Crystal record: Al2MoO6 (P42/mnm)

This crystal was derived from Ga2MoO6 (P42/mnm; itself made from Cr2WO6 by substitution) by replacing Ga by Al.

How was it computed?
The geometry is from PBE (420 eV cutoff) under symmetry constraints. Single-point runs followed with the hybrid HSE06. Values from the machine-learned potential CHGNet 0.3.0 follow a separate relaxation.

Computing times, on virtual CPUs of a shared Intel Xeon (Granite Rapids) server
Method | k-points | One run
PBE | 5×5×3 | 27 s on 1 CPU
r2SCAN | 5×5×3 | 20 s on 1 CPU
HSE06 | 3×3×2 | 79 s on 1 CPU
CHGNet 0.3.0 | n/a | 1 s on 1 CPU
One run is the wall time to compute the 18-atom cell from scratch, at fixed geometry with those k-points, plus any analysis of its bands, orbitals and charges, which differs between methods.

Where are the atoms?
The crystal is tetragonal (P42/mnm). Its primitive cell in POSCAR format:
Al2MoO6
1.0
4.5356 0 0
0 4.5356 0
0 0 8.6312
O Al Mo
12 4 2
Direct
0.3049 0.3049 0.5
0.1951 0.8049 0
0.8049 0.1951 0
0.6951 0.6951 0.5
0.3024 0.3024 0.8344
0.1976 0.8024 0.6656
0.1976 0.8024 0.3344
0.3024 0.3024 0.1656
0.8024 0.1976 0.6656
0.6976 0.6976 0.8344
0.6976 0.6976 0.1656
0.8024 0.1976 0.3344
0.5 0.5 0.3363
0 0 0.1637
0 0 0.8363
0.5 0.5 0.6637
0 0 0.5
0.5 0.5 0

What is known of its stability?
At 0 K, PBE finds no imaginary vibration at the zone centre.

What does the calculation predict?
Property | Method and value
Band gap (eV) | PBE gives 0.86, HSE06 gives 2.18
Formation energy (eV/atom) | PBE gives −2.459
Volume per atom (Å³) | PBE gives 9.86, CHGNet 0.3.0 gives 9.96
Bulk modulus (GPa) | PBE gives 207, CHGNet 0.3.0 gives 180
Harmonic-mean electron mass (m_e) | PBE gives 0.959
Harmonic-mean hole mass (m_e) | PBE gives 1.82

In PBE the gap is direct; the valence edge is mainly O p; the conduction edge is mainly Mo d.